Crystal record: Fe2Co7Ni (P3m1)

The starting structure is that of Co (P6_3/mmc), with 1/10 of the Co replaced by Ni and 1/5 of the Co replaced by Fe in one ordered arrangement.

How was it computed?
VASP relaxed the cell in PBE, with PBE PAW potentials (Fe, Co, Ni), a 450 eV cutoff, Gaussian smearing of 0.1 eV. A copy was also relaxed with the machine-learned potential SevenNet-l3i5.

Computing times, on virtual CPUs of a shared server
Method | k-points | One run
PBE (VASP) | 14×14×2 | 3.3 min on 8 CPUs
SevenNet-l3i5 | n/a | 1 s on 1 CPU
One run is the wall time to compute the 10-atom cell from scratch, at fixed geometry with those k-points, plus any analysis of its bands, orbitals and charges, which differs between methods.

The spins were started parallel, and another order may lie lower.

Where are the atoms?
The crystal is trigonal (P3m1). Its primitive cell in JSON:
{"lattice_angstrom": [[-1.2457, 2.1576, 0.0], [-1.2457, -2.1576, 0.0], [0.0, 0.0, 20.4929]], "species": ["Fe", "Fe", "Co", "Co", "Co", "Co", "Co", "Co", "Co", "Ni"], "fractional": [[0.0, 0.0, 0.3479], [0.6667, 0.3333, 0.6517], [0.6667, 0.3333, 0.0502], [0.0, 0.0, 0.1475], [0.6667, 0.3333, 0.2458], [0.6667, 0.3333, 0.4511], [0.0, 0.0, 0.5484], [0.0, 0.0, 0.7549], [0.6667, 0.3333, 0.8516], [0.0, 0.0, 0.9509]]}

What does the calculation predict?
Property | PBE | SevenNet-l3i5
Formation energy (eV/atom) | 0.036 | 0.028
Spin moment per atom (μB) | 1.68 | n/a
Volume per atom (Å³) | 11.02 | 10.28
Bulk modulus (GPa) | n/a | 353

It has no band gap in PBE, and the states at the Fermi level are mainly Co d and Fe d. The force field MEAM disagrees on the bulk modulus, giving 204 GPa.

What is known of its stability?
At 0 K, SevenNet-l3i5 finds no imaginary vibration at the zone centre. In PBE it is unstable against its elements.